Relaxed structures: CGeSi6

In CGeSi6, one Ge atom in 4 was replaced by P or Sb. All runs used one cell of 32 atoms, in which the atoms and the lattice relaxed.

P substituting for Ge in CGeSi6 (P3m1), 1 in 4, relaxed in PBE (Quantum ESPRESSO):
{"group": "P3m1", "cell": {"a": 7.372, "c": 12.244}, "sites": [["C", "1c", "2/3", "1/3", 0.9688], ["C", "3d", 0.163, 0.3259, 0.9649], ["Ge", "3d", 0.5025, 0.0049, 0.5433], ["P", "1a", 0, 0, 0.5382], ["Si", "1a", 0, 0, 0.0067], ["Si", "1a", 0, 0, 0.2], ["Si", "1a", 0, 0, 0.7315], ["Si", "1c", "2/3", "1/3", 0.2706], ["Si", "1c", "2/3", "1/3", 0.4619], ["Si", "1c", "2/3", "1/3", 0.8116], ["Si", "3d", 0.0012, 0.5006, 0.2022], ["Si", "3d", 0.1655, 0.331, 0.4663], ["Si", "3d", 0.1655, 0.331, 0.273], ["Si", "3d", 0.1662, 0.3324, 0.8073], ["Si", "3d", 0.5007, 0.0015, 0.7387], ["Si", "3d", 0.502, 0.004, 0.0078]]}

Sb substituting for Ge in CGeSi6 (P3m1), 1 in 4, relaxed in PBE (Quantum ESPRESSO):
{"group": "P3m1", "cell": {"a": 7.469, "c": 12.328}, "sites": [["C", "1c", "2/3", "1/3", 0.9641], ["C", "3d", 0.1852, 0.3704, 0.9675], ["Ge", "3d", 0.5012, 0.0025, 0.5384], ["Sb", "1a", 0, 0, 0.5561], ["Si", "1a", 0, 0, 0.1947], ["Si", "1a", 0, 0, 0.7745], ["Si", "1a", 0, 0, 0.9979], ["Si", "1c", "2/3", "1/3", 0.2677], ["Si", "1c", "2/3", "1/3", 0.4598], ["Si", "1c", "2/3", "1/3", 0.8086], ["Si", "3d", 0.0015, 0.5008, 0.2017], ["Si", "3d", 0.0255, 0.5127, 0.0101], ["Si", "3d", 0.165, 0.33, 0.2685], ["Si", "3d", 0.1719, 0.3437, 0.4596], ["Si", "3d", 0.1747, 0.3494, 0.8126], ["Si", "3d", 0.5014, 0.0027, 0.7338]]}
